Hf2IrRhFe2Ga2 (P-4m2)

This crystal was modelled from HfRhCoGa (F-43m) by replacing 50% of the Rh by Ir in an ordered pattern, then replacing Co by Fe.

Structure relaxed by r2SCAN in the program VASP. Relaxed separately: PBEsol (GPAW).

Computing times, on virtual CPUs of a shared Intel Xeon server
Method | k-points | One run
r2SCAN (VASP) | 8×8×6 | not given
PBEsol (GPAW) | 8×8×6 | 1.7 min on 8 CPUs
TPSS (VASP) | 8×8×6 | not given
One run is the wall time to compute the 8-atom cell from scratch, at fixed geometry with those k-points, plus any analysis of its bands, orbitals and charges, which differs between methods.

The properties listed below are for a state with no moment on Fe. Optical values are for the mean permittivity over polarisations, from direct transitions, broadened by 0.1 eV or more, and lack excitons, local fields and phonons. They have a k-mesh of their own (12×12×10), which can leave them a few per cent off. In tests on known crystals, the index and extinction at 193 nm were typically 0.1 off, and at times 0.6. The density of states is a broadened average over interpolated bands, and can be 20% or more from the value at the Fermi level itself.

The crystal is tetragonal (P-4m2). Its primitive cell in POSCAR format:
Hf2IrRhFe2Ga2
1.0
2.1662 -3.0635 2.1662
2.1662 3.0635 2.1662
-4.3333 0 4.3333
Fe Ga Ir Rh Hf
2 2 1 1 2
Direct
0 0.5 0.75
0.5 0 0.25
0 0 0.5011
0.5 0.5 0.9989
0 0.5 0.25
0.5 0 0.75
0 0 0.9983
0.5 0.5 0.5017

Property | Method and value
Formation energy (eV/atom) | r2SCAN gives −0.574, PBEsol gives −0.613
Volume per atom (Å³) | r2SCAN gives 14.38, PBEsol gives 14.32
Reflectance at 589 nm (%) | r2SCAN gives 51.3, PBEsol gives 49.5
Refractive index at 589 nm | r2SCAN gives 4.35, PBEsol gives 3.91
Extinction coefficient at 193 nm | r2SCAN gives 2.47, PBEsol gives 2.23
Density of states at E_F (states/eV per atom) | r2SCAN gives 0.11, PBEsol gives 0.15

It has no band gap in r2SCAN, and the states at the Fermi level are mainly Fe d and Rh d. The machine-learned potential SevenNet-l3i5 has no result, as it relaxes the parent to another structure.